Trigonal MgZnSn2O6 from first principles

MgZnSn2O6 was derived from CdZnSn2O6 (R3; itself made from ZnSnO3 by substitution) by replacing Cd by Mg.

The geometry is from PBE (420 eV cutoff) under symmetry constraints. Single-point runs followed with the hybrid HSE06. Values from the machine-learned potential MACE-MPA-0 follow a separate relaxation.

Computing times, on virtual CPUs of a shared Intel Xeon (Granite Rapids) server
Method | k-points | One run
PBE | 7×7×7 | 2.1 min on 1 CPU
r2SCAN | 7×7×7 | 47 s on 1 CPU
HSE06 | 4×4×4 | 3.9 min on 1 CPU
MACE-MPA-0 | n/a | under 1 s on 1 CPU
One run is the wall time to compute the 10-atom cell from scratch, at fixed geometry with those k-points, plus any analysis of its bands, orbitals and charges, which differs between methods.

In PBE, the valence edge lies off the points of symmetry and was only roughly located, which at times puts the hole mass 10% or more off.

The crystal is trigonal (R3). Its primitive cell in JSON:
{"lattice_angstrom": [[2.6735, 1.5436, 4.7683], [-2.6735, 1.5436, 4.7683], [0.0, -3.0871, 4.7683]], "species": ["O", "O", "O", "O", "O", "O", "Zn", "Mg", "Sn", "Sn"], "fractional": [[0.0437, 0.4454, 0.7604], [0.7604, 0.0437, 0.4454], [0.4454, 0.7604, 0.0437], [0.9438, 0.5519, 0.244], [0.5519, 0.244, 0.9438], [0.244, 0.9438, 0.5519], [0.3662, 0.3662, 0.3662], [0.6424, 0.6424, 0.6424], [0.1501, 0.1501, 0.1501], [0.8521, 0.8521, 0.8521]]}

Band gap (eV): PBE gives 1.86, HSE06 gives 3.54
Formation energy (eV/atom): PBE gives −1.769, MACE-MPA-0 gives −1.958
Volume per atom (Å³): PBE gives 11.81, MACE-MPA-0 gives 11.79
Bulk modulus (GPa): MACE-MPA-0 gives 147
Harmonic-mean electron mass (m_e): PBE gives 0.230
Harmonic-mean hole mass (m_e): PBE gives 2.15

In PBE the gap is indirect; the valence edge is mainly O p.

At 0 K, MACE-MPA-0 finds no imaginary vibration in a supercell of 80 atoms.